Relaxed structures: Hf2SSe3

Sheets with different numbers of (0001) layers were taken from layered Hf2SSe3, stacked as in the bulk. Each sheet stands free in vacuum, and its atoms and in-plane lattice relaxed.

Hf2SSe3 (P-3m1), relaxed in r2SCAN+D3(BJ) (VASP):
{"group": "P-3m1", "cell": {"a": 7.423, "c": 6.146}, "sites": [["Hf", "1a", 0, 0, 0], ["Hf", "3e", 0, 0.5, 0], ["S", "2d", "1/3", "2/3", 0.7763], ["Se", "6i", 0.1664, 0.3329, 0.256]]}

A sheet of Hf2SSe3 (P-3m1), 1 layer, relaxed in r2SCAN+D3(BJ) (VASP):
12
Lattice="7.4371 0 0 -3.7186 6.4408 0 0 0 16.2047" pbc="T T F"
Se 0 2.141 6.527
Se -1.864 5.37 6.527
Se 1.864 5.37 6.527
S 3.719 2.147 6.735
Hf 0 0 8.102
Hf 3.719 0 8.102
Hf -1.859 3.22 8.102
Hf 1.859 3.22 8.102
S 0 4.294 9.469
Se 1.854 1.071 9.678
Se 5.583 1.071 9.678
Se 3.719 4.3 9.678

A sheet of Hf2SSe3 (P-3m1), 1 layer, relaxed in PBE+D3(BJ) (VASP):
12
Lattice="7.3947 0 0 -3.6974 6.404 0 0 0 16.2047" pbc="T T F"
Se 0 2.13 6.498
Se -1.853 5.339 6.498
Se 1.853 5.339 6.498
S 3.697 2.135 6.713
Hf 0 0 8.102
Hf 3.697 0 8.102
Hf -1.849 3.202 8.102
Hf 1.849 3.202 8.102
S 0 4.269 9.492
Se 1.844 1.065 9.706
Se 5.55 1.065 9.706
Se 3.697 4.274 9.706

A sheet of Hf2SSe3 (P-3m1), 2 layers, relaxed in r2SCAN+D3(BJ) (VASP):
24
Lattice="7.4295 0 0 -3.7148 6.4342 0 0 0 22.2324" pbc="T T F"
Se 0 2.139 6.454
Se -1.862 5.365 6.454
Se 1.862 5.365 6.454
S 3.715 2.145 6.664
Hf 0 0 8.036
Hf -1.856 3.218 8.03
Hf 1.856 3.218 8.03
Hf 0 6.433 8.03
S 0 4.289 9.406
Se 1.855 1.071 9.605
Se 5.575 1.071 9.605
Se 3.715 4.293 9.605
Se 0 2.141 12.628
Se -1.86 5.363 12.628
Se 1.86 5.363 12.628
S 3.715 2.145 12.826
Hf 0 0 14.196
Hf 3.715 0.002 14.202
Hf 1.859 3.216 14.202
Hf 5.571 3.216 14.202
S 0 4.289 15.568
Se 1.852 1.07 15.778
Se 5.577 1.07 15.778
Se 3.715 4.295 15.778

A sheet of Hf2SSe3 (P-3m1), 2 layers, relaxed in PBE+D3(BJ) (VASP):
24
Lattice="7.3801 0 0 -3.6901 6.3914 0 0 0 22.2324" pbc="T T F"
Se 0 2.125 6.484
Se -1.849 5.329 6.484
Se 1.849 5.329 6.484
S 3.69 2.13 6.7
Hf 0 0 8.098
Hf -1.843 3.197 8.089
Hf 1.843 3.197 8.089
Hf 0 6.389 8.089
S 0 4.261 9.491
Se 1.843 1.064 9.692
Se 5.537 1.064 9.692
Se 3.69 4.263 9.692
Se 0 2.128 12.541
Se -1.847 5.327 12.541
Se 1.847 5.327 12.541
S 3.69 2.13 12.741
Hf 0 0 14.135
Hf 3.69 0.002 14.144
Hf 1.847 3.195 14.144
Hf 5.533 3.195 14.144
S 0 4.261 15.532
Se 1.841 1.063 15.749
Se 5.539 1.063 15.749
Se 3.69 4.266 15.749
